Relaxed structures: TiNbRu2

In TiNbRu2, one Nb atom in 8 was replaced by V or Ta. All runs used one cell of 32 atoms, in which the atoms and the lattice relaxed.

TiNbRu2 (P4/mmm), relaxed in r2SCAN:
{"group": "P4/mmm", "cell": {"a": 3.07, "c": 12.782}, "sites": [["Nb", "2g", 0, 0, 0.3688], ["Ru", "1c", 0.5, 0.5, 0], ["Ru", "1d", 0.5, 0.5, 0.5], ["Ru", "2h", 0.5, 0.5, 0.238], ["Ti", "2g", 0, 0, 0.1198]]}

TiNbRu2 (P4/mmm), relaxed in PBEsol:
{"group": "P4/mmm", "cell": {"a": 3.047, "c": 12.737}, "sites": [["Nb", "2g", 0, 0, 0.3686], ["Ru", "1c", 0.5, 0.5, 0], ["Ru", "1d", 0.5, 0.5, 0.5], ["Ru", "2h", 0.5, 0.5, 0.2375], ["Ti", "2g", 0, 0, 0.1197]]}

TiNbRu2 (P4/mmm), relaxed in r2SCAN+SOC:
{"group": "P4/mmm", "cell": {"a": 3.071, "c": 12.782}, "sites": [["Nb", "2h", 0.5, 0.5, 0.3688], ["Ru", "1a", 0, 0, 0], ["Ru", "1b", 0, 0, 0.5], ["Ru", "2g", 0, 0, 0.2381], ["Ti", "2h", 0.5, 0.5, 0.1198]]}

V substituting for Nb in TiNbRu2 (P4/mmm), 1 in 8, relaxed in r2SCAN (doubtful: the cells may differ in a second way, such as a distortion that only some of them made, so their differences needn't come from the stated change):
{"group": "I4mm", "cell": {"a": 6.117, "c": 25.559}, "sites": [["Nb", "2a", 0, 0, 0.3155], ["Nb", "2a", 0, 0, 0.6855], ["Nb", "2a", 0, 0, 0.8151], ["Nb", "4b", 0, 0.5, 0.1842], ["Nb", "4b", 0, 0.5, 0.3148], ["Ru", "8c", 0.2441, 0.2441, 0.2441], ["Ru", "8c", 0.248, 0.248, 0.1212], ["Ru", "8c", 0.2497, 0.2497, 0.3824], ["Ru", "8c", 0.25, 0.25, 0.0015], ["Ti", "2a", 0, 0, 0.0611], ["Ti", "2a", 0, 0, 0.4408], ["Ti", "2a", 0, 0, 0.5607], ["Ti", "2a", 0, 0, 0.9406], ["Ti", "4b", 0, 0.5, 0.0606], ["Ti", "4b", 0, 0.5, 0.4405], ["V", "2a", 0, 0, 0.1837]]}

V substituting for Nb in TiNbRu2 (P4/mmm), 1 in 8, relaxed in PBEsol (doubtful: the cells may differ in a second way, such as a distortion that only some of them made, so their differences needn't come from the stated change):
{"group": "I4mm", "cell": {"a": 6.077, "c": 25.392}, "sites": [["Nb", "2a", 0, 0, 0.3158], ["Nb", "2a", 0, 0, 0.6856], ["Nb", "2a", 0, 0, 0.815], ["Nb", "4b", 0, 0.5, 0.1843], ["Nb", "4b", 0, 0.5, 0.3148], ["Ru", "8c", 0.2433, 0.2433, 0.245], ["Ru", "8c", 0.248, 0.248, 0.1209], ["Ru", "8c", 0.2498, 0.2498, 0.3821], ["Ru", "8c", 0.25, 0.25, 0.5013], ["Ti", "2a", 0, 0, 0.061], ["Ti", "2a", 0, 0, 0.4408], ["Ti", "2a", 0, 0, 0.5608], ["Ti", "2a", 0, 0, 0.9405], ["Ti", "4b", 0, 0.5, 0.0606], ["Ti", "4b", 0, 0.5, 0.4405], ["V", "2a", 0, 0, 0.1831]]}

Ta substituting for Nb in TiNbRu2 (P4/mmm), 1 in 8, relaxed in r2SCAN (doubtful: the cells may differ in a second way, such as a distortion that only some of them made, so their differences needn't come from the stated change):
{"group": "I4mm", "cell": {"a": 6.135, "c": 25.648}, "sites": [["Nb", "2a", 0, 0, 0.3158], ["Nb", "2a", 0, 0, 0.6846], ["Nb", "2a", 0, 0, 0.8156], ["Nb", "4b", 0, 0.5, 0.1844], ["Nb", "4b", 0, 0.5, 0.3158], ["Ru", "8c", 0.2486, 0.2486, 0.246], ["Ru", "8c", 0.2496, 0.2496, 0.12], ["Ru", "8c", 0.2499, 0.2499, 0.3824], ["Ru", "8c", 0.25, 0.25, 0.001], ["Ta", "2a", 0, 0, 0.1842], ["Ti", "2a", 0, 0, 0.06], ["Ti", "2a", 0, 0, 0.4405], ["Ti", "2a", 0, 0, 0.56], ["Ti", "2a", 0, 0, 0.9404], ["Ti", "4b", 0, 0.5, 0.0599], ["Ti", "4b", 0, 0.5, 0.4405]]}

Ta substituting for Nb in TiNbRu2 (P4/mmm), 1 in 8, relaxed in PBEsol (doubtful: the cells may differ in a second way, such as a distortion that only some of them made, so their differences needn't come from the stated change):
{"group": "I4mm", "cell": {"a": 6.092, "c": 25.503}, "sites": [["Nb", "2a", 0, 0, 0.3159], ["Nb", "2a", 0, 0, 0.6845], ["Nb", "2a", 0, 0, 0.8156], ["Nb", "4b", 0, 0.5, 0.1844], ["Nb", "4b", 0, 0.5, 0.3159], ["Ru", "8c", 0.2488, 0.2488, 0.2475], ["Ru", "8c", 0.2497, 0.2497, 0.1194], ["Ru", "8c", 0.2499, 0.2499, 0.382], ["Ru", "8c", 0.25, 0.25, 0.0006], ["Ta", "2a", 0, 0, 0.1842], ["Ti", "2a", 0, 0, 0.0599], ["Ti", "2a", 0, 0, 0.4404], ["Ti", "2a", 0, 0, 0.5599], ["Ti", "2a", 0, 0, 0.9403], ["Ti", "4b", 0, 0.5, 0.0599], ["Ti", "4b", 0, 0.5, 0.4404]]}

Ta substituting for Nb in TiNbRu2 (P4/mmm), 1 in 8, relaxed in r2SCAN+SOC (doubtful: the cells may differ in a second way, such as a distortion that only some of them made, so their differences needn't come from the stated change):
{"group": "I4mm", "cell": {"a": 6.135, "c": 25.654}, "sites": [["Nb", "2a", 0, 0, 0.3158], ["Nb", "2a", 0, 0, 0.6846], ["Nb", "2a", 0, 0, 0.8156], ["Nb", "4b", 0, 0.5, 0.1844], ["Nb", "4b", 0, 0.5, 0.3158], ["Ru", "8c", 0.2485, 0.2485, 0.2461], ["Ru", "8c", 0.2496, 0.2496, 0.12], ["Ru", "8c", 0.2499, 0.2499, 0.3824], ["Ru", "8c", 0.25, 0.25, 0.001], ["Ta", "2a", 0, 0, 0.1841], ["Ti", "2a", 0, 0, 0.06], ["Ti", "2a", 0, 0, 0.4405], ["Ti", "2a", 0, 0, 0.56], ["Ti", "2a", 0, 0, 0.9404], ["Ti", "4b", 0, 0.5, 0.0599], ["Ti", "4b", 0, 0.5, 0.4405]]}
